Relaxed structures: TaW2Mo4

Films of TaW2Mo4 with (110) faces were cut to different thicknesses. Each has the bulk's composition, and bare surfaces. The in-plane lattice was held at the bulk's, and all atoms relaxed.

TaW2Mo4 (I4mm), relaxed in PBEsol:
{"group": "I4mm", "cell": {"a": 3.152, "c": 22.142}, "sites": [["Mo", "2a", 0, 0, 0.4274], ["Mo", "2a", 0, 0, 0.7168], ["Mo", "2a", 0, 0, 0.8584], ["Mo", "2a", 0, 0, 0.9993], ["Ta", "2a", 0, 0, 0.1435], ["W", "2a", 0, 0, 0.2862], ["W", "2a", 0, 0, 0.5685]]}

The (110) surface of TaW2Mo4 (I4mm), 4.5 Å film, relaxed in r2SCAN:
14
Lattice="11.3634 0.0007 0 -0.8853 4.3966 0 0 0 15.2291" pbc="T T F"
Ta 7.794 1.569 6.529
Mo 1.594 0.321 6.638
W 4.684 0.943 6.641
Mo 10.901 2.195 6.585
Mo 2.654 2.822 6.577
Mo 5.747 3.445 6.559
W 8.98 4.096 6.601
W 9.423 1.897 8.628
Mo 1.151 2.519 8.591
W 4.242 3.142 8.588
Mo 10.459 4.393 8.644
Mo 3.097 0.624 8.652
Mo 6.19 1.246 8.67
Ta 7.352 3.768 8.7

The (110) surface of TaW2Mo4 (I4mm), 4.5 Å film, relaxed in PBEsol:
14
Lattice="11.2934 0.0001 0 -0.88 4.3706 0 0 0 15.2291" pbc="T T F"
Ta 7.744 1.559 6.535
Mo 1.583 0.319 6.643
W 4.653 0.937 6.641
Mo 10.835 2.182 6.594
Mo 2.639 2.805 6.582
Mo 5.716 3.425 6.569
W 8.923 4.071 6.601
Mo 3.079 0.62 8.647
W 9.363 1.885 8.628
Mo 1.143 2.504 8.586
W 4.213 3.122 8.588
Mo 10.395 4.367 8.635
Mo 6.156 1.24 8.66
Ta 7.304 3.745 8.694

The (110) surface of TaW2Mo4 (I4mm), 6.7 Å film, relaxed in r2SCAN:
21
Lattice="11.3634 0.0007 0 -0.8853 4.3966 0 0 0 17.4582" pbc="T T F"
Ta 7.797 1.57 6.463
Mo 5.726 3.44 6.516
Mo 1.609 0.324 6.579
W 4.686 0.944 6.614
Mo 10.883 2.191 6.577
Mo 2.658 2.823 6.586
W 8.995 4.099 6.568
Mo 0.01 0.002 8.729
Mo 3.097 0.624 8.729
Mo 6.216 1.252 8.729
W 9.398 1.892 8.729
Mo 1.143 2.517 8.729
W 4.234 3.14 8.729
Ta 7.342 3.766 8.729
W 4.686 0.944 10.844
Mo 1.609 0.324 10.879
Mo 10.883 2.191 10.881
Mo 2.658 2.823 10.873
Mo 5.726 3.44 10.942
W 8.995 4.099 10.89
Ta 7.797 1.57 10.995

The (110) surface of TaW2Mo4 (I4mm), 6.7 Å film, relaxed in PBEsol:
21
Lattice="11.2934 0.0001 0 -0.88 4.3706 0 0 0 17.4582" pbc="T T F"
Ta 7.749 1.56 6.469
Mo 5.693 3.42 6.536
Mo 1.594 0.321 6.596
W 4.655 0.937 6.623
Mo 10.823 2.179 6.594
Mo 2.641 2.806 6.598
W 8.939 4.074 6.577
Mo 0.009 0.002 8.729
Mo 3.078 0.62 8.729
Mo 6.182 1.245 8.729
W 9.332 1.879 8.729
Mo 1.134 2.502 8.729
W 4.206 3.121 8.729
Ta 7.297 3.743 8.729
W 4.655 0.937 10.835
Mo 1.594 0.321 10.862
Mo 10.823 2.179 10.864
Mo 2.641 2.806 10.86
Mo 5.693 3.42 10.922
W 8.939 4.074 10.881
Ta 7.749 1.56 10.989

The (110) surface of TaW2Mo4 (I4mm), 8.9 Å film, relaxed in r2SCAN:
28
Lattice="11.3634 0.0007 0 -0.8853 4.3966 0 0 0 19.6872" pbc="T T F"
Ta 7.799 1.57 6.47
Mo 5.724 3.44 6.513
Mo 1.604 0.323 6.592
W 4.675 0.941 6.612
Mo 10.904 2.196 6.565
Mo 2.648 2.821 6.582
W 9.003 4.1 6.561
Mo 0.004 0.001 8.716
Mo 3.102 0.625 8.732
Mo 6.202 1.249 8.715
W 9.406 1.894 8.715
Mo 1.138 2.517 8.724
W 4.234 3.14 8.713
Ta 7.345 3.766 8.695
Mo 1.581 0.318 10.964
W 4.677 0.942 10.974
Ta 7.788 1.568 10.992
Mo -0.438 2.199 10.972
Mo 2.66 2.823 10.955
Mo 5.76 3.447 10.973
W 8.964 4.092 10.973
Mo 3.091 0.622 13.105
W 9.446 1.902 13.126
Mo 1.161 2.521 13.095
W 4.233 3.14 13.076
Mo 10.461 4.394 13.122
Mo 6.166 1.242 13.174
Ta 7.356 3.769 13.217

The (110) surface of TaW2Mo4 (I4mm), 8.9 Å film, relaxed in PBEsol:
28
Lattice="11.2934 0.0001 0 -0.88 4.3706 0 0 0 19.6872" pbc="T T F"
Ta 7.749 1.56 6.486
Mo 5.688 3.419 6.539
Mo 1.592 0.321 6.616
W 4.642 0.935 6.627
Mo 10.843 2.183 6.587
Mo 2.631 2.804 6.602
W 8.95 4.076 6.578
Mo 0.005 0.001 8.725
Mo 3.084 0.621 8.741
Mo 6.169 1.242 8.722
W 9.344 1.881 8.723
Mo 1.129 2.501 8.733
W 4.207 3.121 8.723
Ta 7.3 3.744 8.703
Mo 2.644 2.806 10.946
Mo 1.569 0.316 10.954
W 4.647 0.936 10.964
Ta 7.74 1.559 10.985
Mo -0.435 2.186 10.962
Mo 5.729 3.427 10.965
W 8.904 4.067 10.964
Mo 3.071 0.618 13.085
Mo 6.128 1.234 13.148
W 9.39 1.891 13.109
Mo 1.152 2.506 13.071
W 4.202 3.12 13.06
Mo 10.403 4.369 13.1
Ta 7.309 3.746 13.201

The (110) surface of TaW2Mo4 (I4mm), 11.1 Å film, relaxed in r2SCAN:
35
Lattice="11.3634 0.0007 0 -0.8853 4.3966 0 0 0 21.9163" pbc="T T F"
Ta 7.797 1.57 6.459
Mo 5.724 3.44 6.504
Mo 1.605 0.323 6.59
W 4.678 0.942 6.611
Mo 10.902 2.195 6.564
Mo 2.654 2.822 6.586
W 8.999 4.099 6.559
Mo 0.007 0.001 8.709
Mo 3.097 0.624 8.729
Mo 6.198 1.248 8.705
W 9.412 1.895 8.708
Mo 1.138 2.517 8.715
W 4.232 3.14 8.714
Ta 7.344 3.766 8.686
Mo 1.585 0.319 10.958
W 4.68 0.942 10.958
Ta 7.791 1.569 10.958
Mo -0.435 2.2 10.958
Mo 2.654 2.822 10.958
Mo 5.75 3.445 10.958
W 8.973 4.094 10.958
Mo 0.007 0.001 13.207
Mo 3.097 0.624 13.187
Mo 6.198 1.248 13.211
W 9.412 1.895 13.208
Mo 1.138 2.517 13.202
W 4.232 3.14 13.202
Ta 7.344 3.766 13.23
Mo 1.605 0.323 15.326
W 4.678 0.942 15.306
Mo 2.654 2.822 15.331
Mo 10.902 2.195 15.352
Mo 5.724 3.44 15.412
W 8.999 4.099 15.357
Ta 7.797 1.57 15.457

The (110) surface of TaW2Mo4 (I4mm), 11.1 Å film, relaxed in PBEsol:
35
Lattice="11.2934 0.0001 0 -0.88 4.3706 0 0 0 21.9163" pbc="T T F"
Ta 7.748 1.56 6.48
Mo 5.691 3.42 6.533
Mo 1.595 0.321 6.62
W 4.647 0.936 6.632
Mo 10.838 2.182 6.592
Mo 2.636 2.805 6.61
W 8.944 4.075 6.579
Mo 0.006 0.001 8.724
Mo 3.076 0.619 8.745
Mo 6.164 1.241 8.719
W 9.35 1.883 8.722
Mo 1.131 2.502 8.731
W 4.204 3.12 8.727
Ta 7.299 3.744 8.697
Mo 1.574 0.317 10.958
W 4.65 0.936 10.958
Ta 7.743 1.559 10.958
Mo -0.432 2.187 10.958
Mo 2.638 2.805 10.958
Mo 5.719 3.425 10.958
W 8.915 4.069 10.958
Mo 0.006 0.001 13.192
Mo 3.076 0.619 13.171
Mo 6.164 1.241 13.197
W 9.35 1.883 13.194
Mo 1.131 2.502 13.186
W 4.204 3.12 13.189
Ta 7.299 3.744 13.219
Mo 1.595 0.321 15.296
W 4.647 0.936 15.284
Mo 10.838 2.182 15.324
Mo 2.636 2.805 15.307
W 8.944 4.075 15.338
Ta 7.748 1.56 15.436
Mo 5.691 3.42 15.383
